Computed properties of NaLiMn3Te4 (Cm)

This crystal was built from Na2Mn3Te4 (Cm) by replacing 50% of the Na by Li in an ordered pattern.

We optimised the atoms and lattice with plane-wave PBEsol in GPAW, keeping the symmetry. We then ran SCAN (VASP) on the result. For comparison we relaxed it with the machine-learned potential PET-OMat-S.

Computing times, on virtual CPUs of a shared Intel Xeon server
Method | k-points | One run
PBEsol (GPAW) | 7×5×7 | 5 min on 8 CPUs
SCAN (VASP) | 7×5×7 | not given
HSE06 (VASP) | 4×3×4 | not given
PET-OMat-S | n/a | under 1 s on 1 CPU
One run is the wall time to compute the 9-atom cell from scratch, at fixed geometry with those k-points, plus any analysis of its bands, orbitals and charges, which differs between methods.

Spin-orbit coupling is left out of the properties listed below, though the crystal holds Te. The formation energy's elemental references include antiferromagnetic fcc Mn. The spins were started parallel, and another order may lie lower.

{"space_group": "Cm (No. 8)", "abc_angstrom": [16.648, 4.335, 7.682], "angles": [90, 117.22, 90], "sites": [["Li", "2a", 0.7844, 0, 0.7967], ["Na", "2a", 0.2514, 0, 0.2584], ["Mn", "2a", 0.4259, 0, 0.0838], ["Mn", "2a", 0.0608, 0, 0.4068], ["Mn", "2a", 0.5483, 0, 0.8587], ["Te", "2a", 0.1312, 0, 0.7963], ["Te", "2a", 0.6145, 0, 0.2701], ["Te", "2a", 0.8789, 0, 0.2249], ["Te", "2a", 0.3693, 0, 0.7048]]}

Property | PBEsol | PET-OMat-S | SCAN
Band gap (eV) | 0.00 | n/a | 0.36
Formation energy (eV/atom) | −0.188 | −0.381 | n/a
Spin moment per atom (μB) | 1.61 | n/a | 1.67
Volume per atom (Å³) | 27.39 | 30.00 | n/a
Bulk modulus (GPa) | n/a | 19 | n/a

It has no band gap in PBEsol.

At 0 K, PET-OMat-S finds no imaginary vibration in a supercell of 72 atoms.